Relaxed structures: Zr2TaNbGe2

In Zr2TaNbGe2, a fraction x of the Nb atoms was replaced by V. Every composition used one cell of 12 atoms with 2 of these sites, and the atoms and the lattice relaxed.

Zr4Ta2NbVGe4 (C2/m), relaxed in PBEsol (VASP):
{"group": "C2/m", "cell": {"a": 5.374, "b": 14.746, "c": 5.375, "beta": 92.15}, "sites": [["Ge", "8j", 0.2433, 0.3672, 0.7439], ["Nb", "2a", 0, 0, 0], ["Ta", "2b", 0, 0.5, 0], ["Ta", "2c", 0, 0, 0.5], ["V", "2d", 0, 0.5, 0.5], ["Zr", "8j", 0.2469, 0.1772, 0.7527]]}

Zr2TaVGe2 (Immm), relaxed in PBEsol (VASP):
{"group": "Immm", "cell": {"a": 3.619, "b": 3.906, "c": 14.648}, "sites": [["Ge", "4i", 0, 0, 0.1307], ["Ta", "2d", 0, 0.5, 0], ["V", "2b", 0, 0.5, 0.5], ["Zr", "4i", 0, 0, 0.323]]}
